Crystal record: Co3Zn2Al (I4/mmm)

This crystal was built from Co3Ga2Al (P4/mmm) by rearranging the Al and Ga atoms into a pattern of space group I4/mmm, then replacing Ga by Zn.

Method
VASP relaxed the cell in PBEsol, with PBE PAW potentials (Al, Co, Zn), a 450 eV cutoff, Gaussian smearing of 0.1 eV. A copy was also relaxed with the machine-learned potential PET-OMat-S.

Computing times, on virtual CPUs of a shared Intel Xeon server
Method | k-points | One run
PBEsol (VASP) | 8×8×8 | 75 s on 4 CPUs
PET-OMat-S | n/a | under 1 s on 1 CPU
One run is the wall time to compute the 12-atom cell from scratch, at fixed geometry with those k-points, plus any analysis of its bands, orbitals and charges, which differs between methods.

The properties listed below are for a state with no moment on Co. The density of states is a broadened average over interpolated bands, and can be 20% or more from the value at the Fermi level itself.

Structure
The crystal is tetragonal (I4/mmm). Its primitive cell in extended XYZ format, in Å:
12
Lattice="-2.824 2.824 0 -2.824 -2.824 0 2.824 0 8.4897" pbc="T T T"
Al -1.412 -1.412 4.255
Al -1.412 -1.412 1.404
Zn -1.412 1.412 4.245
Zn -1.412 1.412 1.415
Zn -1.412 -1.412 7.082
Zn -1.412 1.412 7.067
Co 0 0 0.01
Co -2.824 0 0.01
Co 0 0 2.83
Co -2.824 0 2.83
Co 0 0 5.65
Co -2.824 0 5.65

Properties
Formation energy (eV/atom): PBEsol gives −0.205, PET-OMat-S gives −0.184
Volume per atom (Å³): PBEsol gives 11.28, PET-OMat-S gives 11.80
Bulk modulus (GPa): PET-OMat-S gives 162
Density of states within 0.4 eV of E_F (states/eV per atom): PBEsol gives 1.18

It has no band gap in PBEsol, and the states at the Fermi level are mainly Co d.

Stability
At 0 K, PET-OMat-S finds no imaginary vibration in a supercell of 48 atoms.